Monoclinic Sr4Ca4SnGe3 from first principles

Sr4Ca4SnGe3 was modelled from SrCaSn (Pnma) by replacing 75% of the Sn by Ge in an ordered pattern.

GPAW relaxed the cell in PBEsol, with GPAW's PBE PAW data sets, plane waves to 550 eV, Gaussian smearing of 0.02 eV. That geometry also served for the hybrid HSE06 (VASP). A copy was also relaxed with the machine-learned potential PET-OMat-S.

Computing times, on virtual CPUs of a shared server
Method | k-points | One run
PBEsol (GPAW) | 3×5×3 | 6.2 min on 2 CPUs
revTPSS (VASP) | 3×5×3 | not given
HSE06 (VASP) | 2×3×2 | not given
PET-OMat-S | n/a | under 1 s on 1 CPU
One run is the wall time to compute the 12-atom cell from scratch, at fixed geometry with those k-points, plus any analysis of its bands, orbitals and charges, which differs between methods.

Property | PBEsol | HSE06 | PET-OMat-S
Band gap (eV) | 0.36 | 0.77 | n/a
Formation energy (eV/atom) | −0.644 | n/a | −0.621
Volume per atom (Å³) | 30.83 | n/a | 32.10
Bulk modulus (GPa) | n/a | n/a | 30

In PBEsol the gap is nearly direct; the valence edge is mainly Ge p and Ca d; the conduction edge is mainly Sr d and Ca d.

At 0 K, PET-OMat-S finds no imaginary vibration in a supercell of 48 atoms. Its PBEsol energy of mixing from SrCaSn and SrCaGe in the Pnma structure is +5 meV/atom.

data_Sr4Ca4SnGe3
_symmetry_space_group_name_H-M 'Pm'
_symmetry_Int_Tables_number 6
_cell_length_a 8.108
_cell_length_b 4.975
_cell_length_c 9.173
_cell_angle_alpha 90
_cell_angle_beta 90.67
_cell_angle_gamma 90
loop_
_atom_site_label
_atom_site_fract_x
_atom_site_fract_y
_atom_site_fract_z
Ca1 0.8499 0.5 0.073
Ca2 0.143 0 0.9357
Ca3 0.3568 0.5 0.4165
Ca4 0.6595 0 0.5734
Sr1 0.977 0.5 0.682
Sr2 0.016 0 0.316
Sr3 0.4771 0.5 0.8224
Sr4 0.523 0 0.1777
Ge1 0.7347 0.5 0.3923
Sn1 0.2665 0 0.6092
Ge2 0.2306 0.5 0.1044
Ge3 0.7659 0 0.8974